Relaxed structures: Si3N4

A uniaxial stress strained Si3N4 along [11-20]. Positive strain is tensile. The atoms and the rest of the lattice relaxed, so that the only stress is the imposed one.

Si3N4 (P63/m), +1.5% uniaxial strain along [11-20], relaxed in PBE (VASP):
{"group": "P2_1/m", "cell": {"a": 7.653, "b": 2.921, "c": 7.654, "beta": 118.94}, "sites": [["N", "2e", 0.0298, 0.25, 0.7036], ["N", "2e", 0.3019, 0.25, 0.3329], ["N", "2e", 0.3311, 0.75, 0.0319], ["N", "2e", 0.3323, 0.75, 0.6676], ["Si", "2e", 0.1743, 0.75, 0.7722], ["Si", "2e", 0.2318, 0.75, 0.4079], ["Si", "2e", 0.4088, 0.25, 0.1763]]}

Si3N4 (P63/m), +3% uniaxial strain along [11-20], relaxed in PBE (VASP):
{"group": "P2_1/m", "cell": {"a": 7.646, "b": 2.916, "c": 7.649, "beta": 117.89}, "sites": [["N", "2e", 0.0288, 0.25, 0.7062], ["N", "2e", 0.3042, 0.25, 0.3356], ["N", "2e", 0.3316, 0.75, 0.6685], ["N", "2e", 0.3319, 0.75, 0.0329], ["Si", "2e", 0.1737, 0.75, 0.7754], ["Si", "2e", 0.2324, 0.75, 0.4097], ["Si", "2e", 0.4111, 0.25, 0.1774]]}

Si3N4 (P63/m), +4.5% uniaxial strain along [11-20], relaxed in PBE (VASP):
{"group": "P2_1/m", "cell": {"a": 7.639, "b": 2.913, "c": 7.646, "beta": 116.83}, "sites": [["N", "2e", 0.0279, 0.25, 0.7085], ["N", "2e", 0.3062, 0.25, 0.338], ["N", "2e", 0.3311, 0.75, 0.6696], ["N", "2e", 0.3325, 0.75, 0.0337], ["Si", "2e", 0.1731, 0.75, 0.7783], ["Si", "2e", 0.2327, 0.75, 0.4113], ["Si", "2e", 0.413, 0.25, 0.1782]]}

Si3N4 (P63/m), +4.5% uniaxial strain along [11-20], other dimensions held, relaxed in PBE (VASP):
{"group": "P2_1/m", "cell": {"a": 7.748, "b": 2.925, "c": 7.748, "beta": 117.79}, "sites": [["N", "2e", 0.0299, 0.25, 0.7064], ["N", "2e", 0.3031, 0.25, 0.3355], ["N", "2e", 0.332, 0.75, 0.6686], ["N", "2e", 0.3322, 0.75, 0.0337], ["Si", "2e", 0.1754, 0.75, 0.7764], ["Si", "2e", 0.2308, 0.75, 0.4097], ["Si", "2e", 0.4109, 0.25, 0.1787]]}
